Relaxed structures: RuIr

In RuIr, every Ir atom was replaced by Al, Si or Cu. Each began in the structure of RuIr, and the atoms and the lattice relaxed within its symmetry.

RuSi (P-6m2), unstable to distortion according to a learned potential, relaxed in PBEsol:
{"group": "P-6m2", "cell": {"a": 2.895, "c": 3.602}, "sites": [["Ru", "1a", 0, 0, 0], ["Si", "1d", "1/3", "2/3", 0.5]]}

RuAl (P-6m2), held on the lattice of RuIr, relaxed in PBEsol:
{"group": "P-6m2", "cell": {"a": 2.706, "c": 4.318}, "sites": [["Al", "1d", "1/3", "2/3", 0.5], ["Ru", "1a", 0, 0, 0]]}
